Crystal record: SrIr3B2 (P6/mmm)

The starting structure is a calculated one, made by putting other elements into a structure from the Materials Project or the Crystallography Open Database and relaxing it with the learned potential PET-OMat.

We optimised the atoms and lattice with plane-wave r2SCAN in our DFT code, keeping the symmetry. For comparison we relaxed it with the hybrid HSE06 (our DFT code).

Computing times, on virtual CPUs of a shared AMD EPYC server
Method | k-points | One run
r2SCAN (our DFT code) | 8×8×13 | 30 s on 1 CPU
r2SCAN+SOC (our DFT code) | 8×8×13 | 72 s on 1 CPU
OFR2 (VASP) | 8×8×13 | not given
HSE06 (our DFT code) | 7×7×11 | 46 s on 4 CPUs
One run is the wall time to compute the 6-atom cell from scratch, at fixed geometry with those k-points, plus any analysis of its bands, orbitals and charges, which differs between methods.

The plasma energy is the unscreened one, from the bands' slopes on the Fermi surface, which was sampled on a fine grid of its own, and not on the k-mesh. It is not the plasmon's energy, which is shifted by transitions between bands. Among metals that have been measured, Drude fits to optical data mostly come within 10% of such values for simple and noble metals. They are up to about 40% lower for transition metals and their compounds, and lower still for strongly correlated ones. The mean over directions is a root mean square. Spin-orbit coupling can matter with Ir: in tests on metals with 5d elements, it lowered the plasma energy by 5% typically and 17% at most. The product ρλ of resistivity and mean free path follows from the Fermi surface alone, which was sampled on a fine grid of its own, and not on the k-mesh. It assumes one mean free path λ for all electrons, and gives neither ρ nor λ by itself. The smaller it is, the less resistivity a thin film's or wire's surfaces add. As a guide to real films it is rough: among metals that have been measured, fits to resistivity against thickness match it for some, and are larger for most, at times tenfold. The mean over directions is a harmonic one. Spin-orbit coupling can matter with Ir: in tests on W and Pt, it raised ρλ by 10 to 25%. HSE06 tends to make a metal's bands too wide and its moments too large, so a GGA is often nearer to measurement.

Hexagonal, P6/mmm (No. 191), with a = 5.687 Å, c = 2.933 Å
B 2c (1/3, 2/3, 0)
Sr 1a (0, 0, 0)
Ir 3g (0, 1/2, 1/2)

Method | Formation energy (eV/atom) | Volume per atom (Å³) | Drude plasma energy (mean over directions), in eV | Resistivity times mean free path, ρλ (mean over directions), in 10⁻¹⁶ Ω m²
r2SCAN | −0.571 | 13.70 | 4.03 | 22.8
HSE06 | −0.638 | 13.54 | n/a | n/a

It has no band gap in r2SCAN. It has none in HSE06 either.

At 0 K, PBEsol in our DFT code finds no imaginary vibration in a supercell of 96 atoms.